Relaxed structures: PrCrO4

Films of PrCrO4 with (110) faces were cut to different thicknesses. Each has the bulk's composition, and bare surfaces. The in-plane lattice was held at the bulk's, and all atoms relaxed.

PrCrO4 (I41/amd), spin-polarized, relaxed in PBEsol:
{"group": "I4_1/amd", "origin": 2, "cell": {"a": 7.219, "c": 6.309}, "sites": [["Cr", "4a", 0, 0.25, 0.875], ["O", "16h", 0, 0.0692, 0.7015], ["Pr", "4b", 0, 0.25, 0.375]]}

PrCrO4 (I41/amd), spin-polarized, relaxed in r2SCAN:
{"group": "I4_1/amd", "origin": 2, "cell": {"a": 7.272, "c": 6.407}, "sites": [["Cr", "4a", 0, 0.25, 0.875], ["O", "16h", 0, 0.0709, 0.7042], ["Pr", "4b", 0, 0.25, 0.375]]}

The (110) surface of PrCrO4 (I41/amd), 5.1 Å film, spin-polarized, relaxed in PBEsol:
12
Lattice="6.0005 -0.0001 0 -2.6834 5.3671 0 0 0 17.3976" pbc="T T F"
O 4.674 1.24 6.468
O -1.356 4.127 6.468
Cr -1.342 2.684 7.311
Pr 3 0 7.557
O 3.24 2.315 8.268
O 0.077 3.052 8.268
O 1.419 0.369 9.13
O 1.899 4.998 9.13
Pr 1.659 2.684 9.841
Cr 0 0 10.086
O -0.015 1.443 10.929
O 3.332 3.924 10.929

The (110) surface of PrCrO4 (I41/amd), 5.1 Å film, spin-polarized, relaxed in r2SCAN:
12
Lattice="6.0595 0.0203 0 -2.6915 5.429 0 0 0 17.3976" pbc="T T F"
O 4.773 1.295 6.464
O -1.405 4.155 6.464
Cr -1.346 2.715 7.283
Pr 3.03 0.01 7.553
O 3.281 2.364 8.23
O 0.087 3.086 8.23
O 1.433 0.371 9.167
O 1.935 5.078 9.167
Pr 1.684 2.725 9.844
Cr 0 0 10.115
O -0.06 1.44 10.934
O 3.428 4.009 10.934

The (110) surface of PrCrO4 (I41/amd), 10.2 Å film, spin-polarized, relaxed in PBEsol:
24
Lattice="6.0005 -0.0001 0 -2.6834 5.3671 0 0 0 22.5018" pbc="T T F"
O 4.696 1.253 6.474
O -1.379 4.114 6.474
Cr -1.342 2.684 7.329
Pr 3 0 7.55
O 3.262 2.315 8.268
O 0.056 3.052 8.268
O 1.383 0.439 9.054
O 1.934 4.928 9.054
Cr 0 0 9.987
Pr 1.659 2.684 9.978
O -0.193 1.422 10.911
O 3.51 3.945 10.911
O 2.808 1.422 11.591
O 0.51 3.945 11.591
Cr 3 0 12.515
Pr -1.342 2.684 12.524
O 4.383 0.439 13.448
O -1.066 4.928 13.448
O 0.261 2.315 14.234
O 3.056 3.052 14.234
Pr 0 0 14.952
Cr 1.659 2.684 15.173
O 1.696 1.253 16.028
O 1.622 4.114 16.028
